Relaxed structures: Ti4CrN5

One point defect at a time was put into Ti4CrN5: Ti vacancy (site 1 of 2); Cr vacancy. The perfect cell has 40 atoms. Its lattice was held, and the atoms relaxed.

Ti4CrN5 (R-3m), spin-polarized, relaxed in PBEsol:
{"group": "R-3m", "cell": {"a": 2.971, "c": 35.707}, "sites": [["Cr", "3a", 0, 0, 0], ["N", "3b", 0, 0, 0.5], ["N", "6c", 0, 0, 0.0985], ["N", "6c", 0, 0, 0.3022], ["Ti", "6c", 0, 0, 0.2005], ["Ti", "6c", 0, 0, 0.3979]]}

A neutral Ti vacancy (site 1 of 2) in Ti4CrN5 (R-3m), 40-atom cell, spin-polarized, relaxed in PBEsol:
{"group": "R3m", "cell": {"a": 5.943, "c": 35.707}, "sites": [["Cr", "3a", 0, 0, 0.0001], ["Cr", "9b", 0.1669, 0.3337, 0.3337], ["N", "3a", 0, 0, 0.0989], ["N", "3a", 0, 0, 0.3022], ["N", "3a", 0, 0, 0.4997], ["N", "3a", 0, 0, 0.6983], ["N", "3a", 0, 0, 0.9011], ["N", "9b", 0.0006, 0.5003, 0.302], ["N", "9b", 0.0035, 0.5018, 0.6979], ["N", "9b", 0.0108, 0.5054, 0.0976], ["N", "9b", 0.1677, 0.3353, 0.2345], ["N", "9b", 0.1716, 0.3431, 0.834], ["Ti", "3a", 0, 0, 0.2024], ["Ti", "3a", 0, 0, 0.3957], ["Ti", "3a", 0, 0, 0.6014], ["Ti", "9b", 0.0002, 0.5001, 0.7996], ["Ti", "9b", 0.0007, 0.5003, 0.6022], ["Ti", "9b", 0.0067, 0.5033, 0.3999], ["Ti", "9b", 0.1701, 0.3402, 0.532]]}

A neutral Cr vacancy in Ti4CrN5 (R-3m), 40-atom cell, spin-polarized, relaxed in PBEsol:
{"group": "R-3m", "cell": {"a": 5.943, "c": 35.707}, "sites": [["Cr", "9e", 0, 0.5, 0], ["N", "3b", 0, 0, 0.5], ["N", "6c", 0, 0, 0.0978], ["N", "6c", 0, 0, 0.3025], ["N", "9d", 0, 0.5, 0.5], ["N", "18h", 0.0028, 0.5014, 0.9016], ["N", "18h", 0.0104, 0.5052, 0.3012], ["Ti", "6c", 0, 0, 0.2006], ["Ti", "6c", 0, 0, 0.3985], ["Ti", "18h", 0.0012, 0.5006, 0.7996], ["Ti", "18h", 0.0071, 0.5036, 0.6043]]}
